Relaxed structures: ScRuCo2C

In ScRuCo2C, a fraction x of the Sc atoms was replaced by Zr. Every composition used one cell of 10 atoms with 2 of these sites, and the atoms and the lattice relaxed.

ScRuCo2C (P4/mmm), spin-polarized, relaxed in r2SCAN+rVV10:
{"group": "P4/mmm", "cell": {"a": 3.824, "c": 4.014}, "sites": [["C", "1d", 0.5, 0.5, 0.5], ["Co", "2e", 0, 0.5, 0.5], ["Ru", "1c", 0.5, 0.5, 0], ["Sc", "1a", 0, 0, 0]]}

ScRuCo2C (P4/mmm), spin-polarized, relaxed in HISS (doubtful):
{"group": "P4/mmm", "cell": {"a": 3.89, "c": 4.082}, "sites": [["C", "1d", 0.5, 0.5, 0.5], ["Co", "2e", 0, 0.5, 0.5], ["Ru", "1c", 0.5, 0.5, 0], ["Sc", "1a", 0, 0, 0]]}

ZrScRu2Co4C2 (I4/mmm), spin-polarized, relaxed in PBEsol:
{"group": "I4/mmm", "cell": {"a": 5.381, "c": 8.031}, "sites": [["C", "4d", 0, 0.5, 0.25], ["Co", "8f", 0.25, 0.25, 0.25], ["Ru", "4c", 0, 0.5, 0], ["Sc", "2b", 0, 0, 0.5], ["Zr", "2a", 0, 0, 0]]}

ZrScRu2Co4C2 (I4/mmm), spin-polarized, relaxed in r2SCAN+rVV10:
{"group": "I4/mmm", "cell": {"a": 5.429, "c": 8.038}, "sites": [["C", "4d", 0, 0.5, 0.25], ["Co", "8f", 0.25, 0.25, 0.25], ["Ru", "4c", 0, 0.5, 0], ["Sc", "2b", 0, 0, 0.5], ["Zr", "2a", 0, 0, 0]]}

ZrScRu2Co4C2 (I4/mmm), spin-polarized, relaxed in HSE06:
{"group": "I4/mmm", "cell": {"a": 5.485, "c": 7.988}, "sites": [["C", "4d", 0, 0.5, 0.25], ["Co", "8f", 0.25, 0.25, 0.25], ["Ru", "4c", 0, 0.5, 0], ["Sc", "2b", 0, 0, 0.5], ["Zr", "2a", 0, 0, 0]]}

ZrScRu2Co4C2 (I4/mmm), spin-polarized, relaxed in HISS (doubtful):
{"group": "I4/mmm", "cell": {"a": 5.51, "c": 8.041}, "sites": [["C", "4d", 0, 0.5, 0.25], ["Co", "8f", 0.25, 0.25, 0.25], ["Ru", "4c", 0, 0.5, 0], ["Sc", "2b", 0, 0, 0.5], ["Zr", "2a", 0, 0, 0]]}

ZrRuCo2C (P4/mmm), relaxed in r2SCAN:
{"group": "P4/mmm", "cell": {"a": 3.843, "c": 4.041}, "sites": [["C", "1d", 0.5, 0.5, 0.5], ["Co", "2e", 0, 0.5, 0.5], ["Ru", "1c", 0.5, 0.5, 0], ["Zr", "1a", 0, 0, 0]]}

ZrRuCo2C (P4/mmm), relaxed in PBEsol:
{"group": "P4/mmm", "cell": {"a": 3.824, "c": 4.018}, "sites": [["C", "1d", 0.5, 0.5, 0.5], ["Co", "2e", 0, 0.5, 0.5], ["Ru", "1c", 0.5, 0.5, 0], ["Zr", "1a", 0, 0, 0]]}

ZrRuCo2C (P4/mmm), relaxed in r2SCAN+rVV10:
{"group": "P4/mmm", "cell": {"a": 3.832, "c": 4.032}, "sites": [["C", "1d", 0.5, 0.5, 0.5], ["Co", "2e", 0, 0.5, 0.5], ["Ru", "1c", 0.5, 0.5, 0], ["Zr", "1a", 0, 0, 0]]}

ZrRuCo2C (P4/mmm), relaxed in HSE06:
{"group": "P4/mmm", "cell": {"a": 3.848, "c": 3.96}, "sites": [["C", "1d", 0.5, 0.5, 0.5], ["Co", "2e", 0, 0.5, 0.5], ["Ru", "1c", 0.5, 0.5, 0], ["Zr", "1a", 0, 0, 0]]}

ZrRuCo2C (P4/mmm), relaxed in HISS:
{"group": "P4/mmm", "cell": {"a": 3.882, "c": 3.889}, "sites": [["C", "1d", 0.5, 0.5, 0.5], ["Co", "2e", 0, 0.5, 0.5], ["Ru", "1c", 0.5, 0.5, 0], ["Zr", "1a", 0, 0, 0]]}
